Relaxed structures: SrLaPt2As2

Films of SrLaPt2As2 with (11-20) faces were cut to different thicknesses. Each has the bulk's composition, and bare surfaces. The in-plane lattice was held at the bulk's, and all atoms relaxed.

SrLaPt2As2 (P-3m1), relaxed in PBEsol:
{"group": "P-3m1", "cell": {"a": 4.288, "c": 8.471}, "sites": [["As", "2d", "1/3", "2/3", 0.7404], ["La", "1b", 0, 0, 0.5], ["Pt", "2d", "1/3", "2/3", 0.2582], ["Sr", "1a", 0, 0, 0]]}

The (11-20) surface of SrLaPt2As2 (P-3m1), 4.3 Å film, relaxed in r2SCAN:
12
Lattice="8.5977 0 0 0 7.4783 0 0 0 15.1442" pbc="T T F"
As 2.05 0.012 6.013
As 6.547 7.466 6.013
Sr 0 3.739 6.543
La 4.299 3.739 6.852
Pt 2.231 1.875 7.581
Pt 6.366 1.864 7.564
Pt 2.231 5.614 7.564
Pt 6.366 5.603 7.581
La 4.299 0 8.292
Sr 0 0 8.601
As 6.547 3.727 9.132
As 2.05 3.751 9.132

The (11-20) surface of SrLaPt2As2 (P-3m1), 4.3 Å film, relaxed in PBEsol:
12
Lattice="8.4715 0 0 0 7.427 0 0 0 15.1442" pbc="T T F"
As 6.513 0.001 6.003
As 1.958 7.426 6.003
Sr 0 3.714 6.52
La 4.236 3.714 6.897
Pt 2.186 1.856 7.571
Pt 6.286 1.857 7.573
Pt 2.186 5.57 7.573
Pt 6.286 5.571 7.571
La 4.236 0 8.247
Sr 0 0 8.624
As 1.958 3.713 9.141
As 6.513 3.714 9.141

The (11-20) surface of SrLaPt2As2 (P-3m1), 6.4 Å film, relaxed in r2SCAN:
18
Lattice="8.5977 0 0 0 7.4783 0 0 0 17.2883" pbc="T T F"
As 2.244 1.352 6.346
As 6.354 6.127 6.346
Sr 0 3.739 6.524
La 4.299 3.739 6.581
Pt 6.307 1.103 6.804
Pt 2.291 6.376 6.804
Sr 0 0 8.644
La 4.299 0 8.644
Pt 2.235 2.278 8.644
As 6.407 2.711 8.644
As 2.19 4.767 8.644
Pt 6.363 5.2 8.644
Pt 6.307 1.103 10.484
Pt 2.291 6.376 10.484
La 4.299 3.739 10.708
Sr 0 3.739 10.764
As 2.244 1.352 10.943
As 6.354 6.127 10.943

The (11-20) surface of SrLaPt2As2 (P-3m1), 6.4 Å film, relaxed in PBEsol:
18
Lattice="8.4715 0 0 0 7.427 0 0 0 17.2883" pbc="T T F"
As 2.237 1.333 6.348
As 6.234 6.094 6.348
Sr 0 3.714 6.545
La 4.236 3.714 6.601
Pt 6.206 1.1 6.808
Pt 2.266 6.327 6.808
Sr 0 0 8.644
La 4.236 0 8.644
Pt 2.2 2.252 8.644
As 6.304 2.699 8.644
As 2.167 4.728 8.644
Pt 6.272 5.175 8.644
Pt 6.206 1.1 10.481
Pt 2.266 6.327 10.481
Sr 0 3.714 10.743
La 4.236 3.714 10.687
As 2.237 1.333 10.94
As 6.234 6.094 10.94

The (11-20) surface of SrLaPt2As2 (P-3m1), 8.6 Å film, relaxed in r2SCAN:
24
Lattice="8.5977 0 0 0 7.4783 0 0 0 19.4325" pbc="T T F"
As 2.257 1.384 6.281
As 6.341 6.094 6.281
Sr 0 3.739 6.557
La 4.299 3.739 6.662
Pt 6.315 1.031 6.786
Pt 2.283 6.448 6.786
Sr 0 0 8.557
La 4.299 0 8.559
Pt 2.258 2.362 8.588
Pt 6.34 5.116 8.588
As 6.458 2.578 8.664
As 2.14 4.9 8.664
As 2.14 1.161 10.768
Pt 6.34 1.377 10.844
Pt 2.258 6.101 10.844
As 6.458 6.318 10.768
Sr 0 3.739 10.875
La 4.299 3.739 10.874
Pt 2.283 2.709 12.647
Pt 6.315 4.77 12.647
La 4.299 0 12.771
Sr 0 0 12.876
As 6.341 2.355 13.152
As 2.257 5.123 13.152

The (11-20) surface of SrLaPt2As2 (P-3m1), 8.6 Å film, relaxed in PBEsol:
24
Lattice="8.4715 0 0 0 7.427 0 0 0 19.4325" pbc="T T F"
As 2.256 1.356 6.29
As 6.215 6.071 6.29
Sr 0 3.714 6.587
La 4.236 3.714 6.691
Pt 6.22 1.039 6.797
Pt 2.252 6.388 6.797
Sr 0 0 8.564
La 4.236 0 8.58
Pt 2.212 2.344 8.582
Pt 6.26 5.083 8.582
As 6.343 2.569 8.682
As 2.129 4.858 8.682
As 2.129 1.144 10.751
As 6.343 6.283 10.751
Pt 6.26 1.369 10.851
Sr 0 3.714 10.869
La 4.236 3.714 10.853
Pt 2.212 6.058 10.851
Pt 2.252 2.675 12.635
Pt 6.22 4.752 12.635
La 4.236 0 12.741
Sr 0 0 12.846
As 6.215 2.357 13.142
As 2.256 5.07 13.142
